Orthorhombic TaNbS5 from first principles

TaNbS5 was built from TaNbO5 (Pmn21; itself made from Ta2O5 by substitution) by replacing O by S.

How was it computed?
VASP relaxed the cell in PBE, with PBE PAW potentials (S, Nb_sv, Ta_pv), a 520 eV cutoff, Gaussian smearing of 0.02 eV. That geometry also served for the hybrid PBE0@PBE (GPAW). A copy was also relaxed with the machine-learned potential MACE-MPA-0+D3(BJ).

Computing times, on virtual CPUs of a shared server
Method | k-points | One run
PBE (VASP) | 5×5×2 | not given
PBE0@PBE (GPAW) | 3×3×1 | 2.8 min on 6 CPUs
MACE-MPA-0+D3(BJ) | n/a | under 1 s on 1 CPU
One run is the wall time to compute the 14-atom cell from scratch, at fixed geometry with those k-points, plus any analysis of its bands, orbitals and charges, which differs between methods.

The cell's proportions changed by 54% as it relaxed. The formation energy's elemental references include the S8 molecule.

Where are the atoms?
The crystal is orthorhombic (Pmn21). Its primitive cell in fractional coordinates:
a, b, c = 4.598, 6.764, 14.518 Å; α, β, γ = 90°, 90°, 90°
S 0.5 0.034 0.8209
S 0 0.979 0.6772
S 0 0.966 0.3209
S 0.5 0.021 0.1772
S 0 0.5878 0.1349
S 0.5 0.4006 0.3644
S 0.5 0.4122 0.6349
S 0.5 0.9482 0.501
S 0 0.0518 0.001
S 0 0.5994 0.8644
Nb 0 0.9135 0.8516
Nb 0.5 0.0865 0.3516
Ta 0.5 0.0965 0.65
Ta 0 0.9035 0.15

What is known of its stability?
At 0 K, MACE-MPA-0+D3(BJ) finds a vibration that is very soft or unstable.

What does the calculation predict?
Property | Method and value
Band gap (eV) | PBE gives 0.95, PBE0@PBE gives 2.61
Formation energy (eV/atom) | PBE gives −0.703, MACE-MPA-0+D3(BJ) gives −0.665
Volume per atom (Å³) | PBE gives 32.25, MACE-MPA-0+D3(BJ) gives 28.18
Bulk modulus (GPa) | MACE-MPA-0+D3(BJ) gives 24
Harmonic-mean hole mass (m_e) | PBE gives 0.97

In PBE the gap is direct; the valence edge is mainly S p; the conduction edge is mainly Nb d and Ta d.